AlB7Sb8 (Imm2)

AlB7Sb8 was modelled from AlSb (P42/mnm) by replacing 87.5% of the Al by B in an ordered pattern.

HSE06: hybrid DFT (VASP), gave the structure
r2SCAN: meta-GGA DFT (VASP), relaxed for itself
PET-OMat-S: machine-learned potential, relaxed for itself

Computing times, on virtual CPUs of a shared AMD EPYC server
Method | k-points | One run
HSE06 (VASP) | 2×2×2 | 7 min on 6 CPUs
r2SCAN (VASP) | 4×4×4 | 4.3 min on 2 CPUs
LAK (VASP) | 4×4×4 | 7.4 min on 2 CPUs
TASK (VASP) | 4×4×4 | 4.8 min on 1 CPU
HSEsol (VASP) | 2×2×2 | 5.5 min on 4 CPUs
PET-OMat-S | n/a | under 1 s on 1 CPU
One run is the wall time to compute the 16-atom cell from scratch, at fixed geometry with those k-points, plus any analysis of its bands, orbitals and charges, which differs between methods. Semilocal runs correct the energies, forces and stresses of HSE06 (VASP) and HSEsol (VASP) for a coarse k-mesh, and a single run's time leaves them out.

Spin-orbit coupling is left out of the properties listed below, though the crystal holds Sb. The HSE06 k-mesh is coarse, which can put its gap about 0.05 eV off.

The crystal is orthorhombic (Imm2). Its primitive cell in POSCAR format:
AlB7Sb8
1.0
6.5573 -0.0509 3.7807
-0.0509 6.5573 3.7807
-6.5573 0.0509 3.7807
B Al Sb
7 1 8
Direct
0.0003 0.174 0.8233
0.5028 0.174 0.3257
0.0003 0.8229 0.1743
0.5028 0.8229 0.6767
0.0784 0.6716 0.75
0.5644 0.6856 0.25
0.4315 0.3185 0.75
0.9247 0.3253 0.25
0.6863 0.8179 0.5042
0.1779 0.8179 0.9958
0.3461 0.1692 0.5152
0.8156 0.1692 0.9848
0.2537 0.6781 0.5682
0.7308 0.711 0.0582
0.2537 0.3146 0.9318
0.7308 0.3274 0.4418

At 0 K, PET-OMat-S finds no imaginary vibration at the zone centre. In HSE06 it is unstable against its elements.

Property | HSE06 | r2SCAN | PET-OMat-S
Band gap (eV) | 0.91 | 0.46 | n/a
Formation energy (eV/atom) | 0.448 | 0.463 | 0.514
Volume per atom (Å³) | 20.32 | 20.64 | 20.94
Bulk modulus (GPa) | n/a | n/a | 77

In HSE06 the gap is direct in this ordered cell; the valence edge is mainly Sb p and B p; the conduction edge is mainly Sb s, B s and Sb d.